Relaxed structures: ZrCuGa

Films of ZrCuGa with (11-20) faces were cut to different thicknesses. Each has the bulk's composition, and bare surfaces. The in-plane lattice was held at the bulk's, and all atoms relaxed.

ZrCuGa (P-6m2), relaxed in PBEsol:
{"group": "P-6m2", "cell": {"a": 4.143, "c": 6.516}, "sites": [["Cu", "2g", 0, 0, 0.2083], ["Ga", "2h", "1/3", "2/3", 0.2687], ["Zr", "1e", "2/3", "1/3", 0], ["Zr", "1f", "2/3", "1/3", 0.5]]}

The (11-20) surface of ZrCuGa (P-6m2), 4.1 Å film, relaxed in r2SCAN:
12
Lattice="6.5978 0 0 0 7.2107 0 0 0 15.0716" pbc="T T F"
Ga 1.649 5.913 6.26
Ga 4.949 5.913 6.26
Cu 1.65 1.273 6.425
Cu 4.948 1.273 6.425
Zr 0 3.631 6.935
Zr 3.299 3.631 6.935
Zr 0 0.025 8.137
Zr 3.299 0.026 8.137
Cu 1.65 4.878 8.646
Cu 4.948 4.878 8.646
Ga 1.649 2.307 8.812
Ga 4.949 2.307 8.812

The (11-20) surface of ZrCuGa (P-6m2), 4.1 Å film, relaxed in PBEsol:
12
Lattice="6.5155 0 0 0 7.1764 0 0 0 15.0716" pbc="T T F"
Ga 1.628 5.889 6.246
Ga 4.887 5.889 6.246
Cu 1.629 1.274 6.443
Cu 4.886 1.274 6.443
Zr 0 3.602 6.927
Zr 3.258 3.602 6.928
Zr 0 0.013 8.144
Zr 3.258 0.013 8.144
Cu 1.629 4.862 8.628
Cu 4.886 4.862 8.628
Ga 1.628 2.301 8.826
Ga 4.887 2.301 8.826

The (11-20) surface of ZrCuGa (P-6m2), 6.2 Å film, relaxed in r2SCAN:
18
Lattice="6.5978 0 0 0 7.2107 0 0 0 17.1432" pbc="T T F"
Ga 1.939 5.963 6.355
Ga 4.659 5.963 6.355
Cu 1.309 1.176 6.532
Cu 5.289 1.176 6.532
Zr 3.299 3.443 6.556
Zr 0 3.88 6.755
Zr 3.299 0.129 8.572
Ga 1.572 2.432 8.572
Ga 5.026 2.432 8.572
Cu 1.981 4.847 8.572
Cu 4.617 4.847 8.572
Zr 0 7.009 8.572
Zr 0 3.88 10.388
Cu 1.309 1.176 10.611
Cu 5.289 1.176 10.611
Zr 3.299 3.443 10.587
Ga 1.939 5.963 10.788
Ga 4.659 5.963 10.788

The (11-20) surface of ZrCuGa (P-6m2), 6.2 Å film, relaxed in PBEsol:
18
Lattice="6.5155 0 0 0 7.1764 0 0 0 17.1432" pbc="T T F"
Ga 1.908 5.936 6.364
Ga 4.607 5.936 6.364
Cu 1.296 1.176 6.535
Cu 5.219 1.176 6.535
Zr 3.258 3.398 6.577
Zr 0 3.86 6.753
Zr 3.258 0.153 8.572
Ga 1.529 2.422 8.572
Ga 4.987 2.422 8.572
Cu 1.96 4.827 8.572
Cu 4.556 4.827 8.572
Zr 0 6.967 8.572
Zr 0 3.86 10.39
Cu 1.296 1.176 10.608
Cu 5.219 1.176 10.608
Zr 3.258 3.398 10.567
Ga 1.908 5.936 10.779
Ga 4.607 5.936 10.779

The (11-20) surface of ZrCuGa (P-6m2), 8.3 Å film, relaxed in r2SCAN:
24
Lattice="6.5978 0 0 0 7.2107 0 0 0 19.2148" pbc="T T F"
Ga 1.44 5.946 6.309
Ga 5.157 5.946 6.309
Cu 1.993 1.194 6.513
Cu 4.605 1.194 6.513
Zr 0 3.501 6.503
Zr 3.299 3.793 6.828
Zr 0 0.043 8.42
Ga 1.602 2.419 8.615
Ga 4.995 2.419 8.615
Cu 1.352 4.82 8.565
Cu 5.246 4.82 8.565
Zr 3.299 7.168 8.58
Cu 1.352 1.215 10.65
Cu 5.246 1.215 10.65
Zr 3.299 3.562 10.635
Ga 1.602 6.025 10.6
Ga 4.995 6.025 10.6
Zr 0 3.648 10.794
Zr 3.299 0.188 12.387
Cu 1.993 4.799 12.702
Cu 4.605 4.799 12.702
Zr 0 7.106 12.712
Ga 1.44 2.341 12.906
Ga 5.157 2.341 12.906

The (11-20) surface of ZrCuGa (P-6m2), 8.3 Å film, relaxed in PBEsol:
24
Lattice="6.5155 0 0 0 7.1764 0 0 0 19.2148" pbc="T T F"
Ga 1.441 5.916 6.315
Ga 5.075 5.916 6.315
Cu 1.956 1.196 6.524
Cu 4.559 1.196 6.524
Zr 0 3.46 6.511
Zr 3.258 3.757 6.848
Zr 0 0.053 8.411
Ga 1.586 2.413 8.635
Ga 4.93 2.413 8.635
Cu 1.324 4.799 8.561
Cu 5.191 4.799 8.561
Zr 3.258 7.138 8.572
Zr 3.258 3.55 10.643
Ga 1.586 6.001 10.58
Ga 4.93 6.001 10.58
Cu 1.324 1.211 10.654
Cu 5.191 1.211 10.654
Zr 0 3.642 10.803
Zr 3.258 0.169 12.367
Cu 1.956 4.785 12.69
Cu 4.559 4.785 12.69
Zr 0 7.048 12.704
Ga 1.441 2.328 12.9
Ga 5.075 2.328 12.9

The (11-20) surface of ZrCuGa (P-6m2), 10.4 Å film, relaxed in r2SCAN:
30
Lattice="6.5978 0 0 0 7.2107 0 0 0 21.2863" pbc="T T F"
Ga 1.862 5.953 6.361
Ga 4.735 5.953 6.361
Cu 1.376 1.198 6.505
Cu 5.222 1.198 6.505
Zr 0 3.719 6.578
Zr 3.299 3.63 6.659
Zr 0 7.206 8.451
Zr 3.299 7.166 8.52
Ga 1.731 2.402 8.606
Ga 4.867 2.402 8.606
Cu 1.392 4.818 8.59
Cu 5.206 4.818 8.59
Cu 1.347 1.178 10.643
Cu 5.251 1.178 10.643
Zr 0 3.604 10.643
Zr 3.299 3.634 10.643
Ga 1.786 6.031 10.643
Ga 4.812 6.031 10.643
Ga 1.731 2.402 12.68
Ga 4.867 2.402 12.68
Cu 1.392 4.818 12.696
Cu 5.206 4.818 12.696
Zr 0 7.206 12.835
Zr 3.299 7.166 12.767
Zr 3.299 3.63 14.628
Zr 0 3.719 14.708
Cu 1.376 1.198 14.782
Cu 5.222 1.198 14.782
Ga 1.862 5.953 14.925
Ga 4.735 5.953 14.925

The (11-20) surface of ZrCuGa (P-6m2), 10.4 Å film, relaxed in PBEsol:
30
Lattice="6.5155 0 0 0 7.1764 0 0 0 21.2863" pbc="T T F"
Ga 1.816 5.915 6.369
Ga 4.7 5.915 6.369
Cu 1.406 1.19 6.519
Cu 5.109 1.19 6.519
Zr 0 3.667 6.604
Zr 3.258 3.589 6.663
Zr 0 0.007 8.462
Zr 3.258 7.144 8.518
Ga 1.7 2.399 8.62
Ga 4.816 2.399 8.62
Cu 1.387 4.804 8.595
Cu 5.129 4.804 8.595
Cu 1.346 1.178 10.643
Cu 5.17 1.178 10.643
Zr 0 3.599 10.643
Zr 3.258 3.622 10.643
Ga 1.756 6.011 10.643
Ga 4.759 6.011 10.643
Ga 1.7 2.399 12.666
Ga 4.816 2.399 12.666
Cu 1.387 4.804 12.692
Cu 5.129 4.804 12.692
Zr 0 0.007 12.824
Zr 3.258 7.144 12.768
Zr 3.258 3.589 14.623
Zr 0 3.667 14.683
Cu 1.406 1.19 14.767
Cu 5.109 1.19 14.767
Ga 1.816 5.915 14.917
Ga 4.7 5.915 14.917
